Orthorhombic TaCrW2N4 from first principles

This crystal was derived from TaNbW2N4 (Pmm2; itself made from NbN by substitution) by replacing Nb by Cr.

Method
We optimised the atoms and lattice with plane-wave PBEsol in VASP, keeping the symmetry. We then ran r2SCAN+rVV10 (VASP) on the result. For comparison we relaxed it with the machine-learned potential MACE-MPA-0.

Computing times, on virtual CPUs of a shared server
Method | k-points | One run
PBEsol (VASP) | 14×7×8 | 6 min on 2 CPUs
r2SCAN+rVV10 (VASP) | 14×7×8 | 7.2 min on 8 CPUs
MACE-MPA-0 | n/a | under 1 s on 1 CPU
One run is the wall time to compute the 8-atom cell from scratch, at fixed geometry with those k-points, plus any analysis of its bands, orbitals and charges, which differs between methods.

The density of states is a broadened average over interpolated bands, and can be 20% or more from the value at the Fermi level itself. Bulk TaCrW2N4 was computed with parallel spins. At its relaxed geometry under PBEsol, the lower of two antiparallel starts ends about 75 meV per magnetic atom lower, so the moment, gap and stability given are not the ground state's.

Structure
The crystal is orthorhombic (Pmm2). Its primitive cell in extended XYZ format, in Å:
8
Lattice="2.8735 0 0 0 5.5904 0 0 0 4.934" pbc="T T T"
N 1.437 4.217 0.819
N 1.437 1.373 0.819
N 0 4.17 3.249
N 0 1.421 3.249
Cr 1.437 0 4.208
Ta 1.437 2.795 4.082
W 0 2.795 1.644
W 0 0 1.665

Properties
Property | Method and value
Formation energy (eV/atom) | PBEsol gives −0.670, MACE-MPA-0 gives −0.523
Spin moment per atom (μB) | PBEsol gives 0.25, r2SCAN+rVV10 gives 0.34
Volume per atom (Å³) | PBEsol gives 9.91, MACE-MPA-0 gives 9.78
Bulk modulus (GPa) | MACE-MPA-0 gives 361
Density of states at E_F (states/eV per atom) | PBEsol gives 0.55, r2SCAN+rVV10 gives 0.37

It has no band gap in PBEsol, and the states at the Fermi level are mainly Cr d and W d.

Stability
At 0 K, MACE-MPA-0 finds no imaginary vibration in a supercell of 32 atoms.